Sc8Au6InGa (C2/m)

Sc8Au6InGa was built from Sc4Au3In (R-3m) by replacing 50% of the In by Sn in an ordered pattern, then replacing Sn by Ga.

Method
VASP relaxed the cell in r2SCAN, with PBE PAW potentials (Sc_sv, Ga_d, In_d, Au), a 450 eV cutoff, Gaussian smearing of 0.1 eV. A copy was also relaxed with PBEsol (VASP) and the machine-learned potential PET-OMAD-S.

Computing times, on virtual CPUs of a shared Intel Xeon server
Method | k-points | One run
r2SCAN (VASP) | 7×4×7 | 8 min on 16 CPUs
PBEsol (VASP) | 7×4×7 | 2.9 min on 12 CPUs
PET-OMAD-S | n/a | under 1 s on 1 CPU
One run is the wall time to compute the 16-atom cell from scratch, at fixed geometry with those k-points, plus any analysis of its bands, orbitals and charges, which differs between methods.

The density of states is a broadened average over interpolated bands, and can be 20% or more from the value at the Fermi level itself.

Structure
The crystal is monoclinic (C2/m). Its primitive cell in POSCAR format:
Sc8Au6InGa
1.0
2.4063 4.1679 0
-7.218 4.1673 0.0043
-0.0036 -2.7765 7.8711
Sc Ga In Au
8 1 1 6
Direct
0.1834 0.0682 0.3668
0.6811 0.553 0.3622
0.3166 0.4318 0.6332
0.8189 0.947 0.6378
0.5606 0.1845 0.1212
0.0566 0.6876 0.1132
0.9394 0.3155 0.8788
0.4434 0.8124 0.8868
0.75 0.25 0.5
0.25 0.75 0.5
0.0005 0.0028 0.0011
0.4995 0.4972 0.9989
0.3668 0.1183 0.7336
0.862 0.624 0.724
0.1332 0.3817 0.2664
0.638 0.876 0.276

Properties
Method | Formation energy (eV/atom) | Volume per atom (Å³) | Bulk modulus (GPa) | Density of states within 0.4 eV of E_F (states/eV per atom)
r2SCAN | −0.809 | 19.73 | n/a | 0.71
PBEsol | −0.761 | 19.19 | n/a | 0.84
PET-OMAD-S | −0.766 | 19.15 | 100 | n/a

It has no band gap in r2SCAN, and the states at the Fermi level are mainly Sc d.

Stability
At 0 K, PET-OMAD-S finds no imaginary vibration in a supercell of 32 atoms.